Monoclinic V2MnSn5Si from first principles

V2MnSn5Si was derived from V2MnSi6 (C222) by replacing 83.3% of the Si by Sn in an ordered pattern.

How was it computed?
The geometry is from PBEsol (GPAW, 550 eV cutoff) under symmetry constraints. Values from the machine-learned potential PET-OMat-S follow a separate relaxation.

Computing times, on virtual CPUs of a shared Intel Xeon server
Method | k-points | One run
PBEsol (GPAW) | 8×8×5 | 4.6 min on 8 CPUs
r2SCAN (VASP) | 8×8×5 | not given
PET-OMat-S | n/a | under 1 s on 1 CPU
PBEsol+DMFT (w2dynamics) | 8×8×6 | not given
One run is the wall time to compute the 9-atom cell from scratch, at fixed geometry with those k-points, plus any analysis of its bands, orbitals and charges, which differs between methods. DMFT's k-points and times are for primitive cells, which can have fewer atoms, and one run covers its bands and all the iterations of its loop.

The formation energy's elemental references include antiferromagnetic fcc Mn. The density of states is a broadened average over interpolated bands, and can be 20% or more from the value at the Fermi level itself. The spins were started parallel, and another order may lie lower.

What does the calculation predict?
Property | Method and value
Formation energy (eV/atom) | PBEsol gives 0.110, PET-OMat-S gives 0.205
Spin moment per atom (μB) | PBEsol gives 0.13
Volume per atom (Å³) | PBEsol gives 18.06, PET-OMat-S gives 19.68
Bulk modulus (GPa) | PET-OMat-S gives 48
Density of states within 0.4 eV of E_F (states/eV per atom) | PBEsol gives 0.61

It has no band gap in PBEsol, and the states at the Fermi level are mainly V d and Mn d. Dynamical mean-field theory (PBEsol+DMFT in w2dynamics; U = 6 eV and J = 0.76 eV on Mn d; U = 4.9 eV and J = 0.64 eV on V d) describes the paramagnet at 600 K. Such results depend on U and J. The paramagnet is a metal whose carriers scatter strongly off the large moments of Mn, so no mass enhancement is given. It has unscreened d moments of up to 2.1 μB.

What is known of its stability?
At 0 K, PET-OMat-S finds it unstable, with imaginary vibration in a supercell of 72 atoms (down to 40i cm⁻¹). In PBEsol it is unstable against its elements.

Where are the atoms?
The crystal is monoclinic (C2). Its primitive cell in POSCAR format:
V2MnSn5Si
1.0
2.5739 -4.4361 -0.0127
2.5739 4.4361 -0.0127
-0.0329 0 7.1168
Sn Si V Mn
5 1 2 1
Direct
0.672 0.328 0
0.8361 0.6694 0.3411
0.1618 0.3365 0.314
0.6635 0.8382 0.686
0.3306 0.1639 0.6589
0.3108 0.6892 0
0.0205 0.5096 0.684
0.4904 0.9795 0.316
0.0142 0.9858 0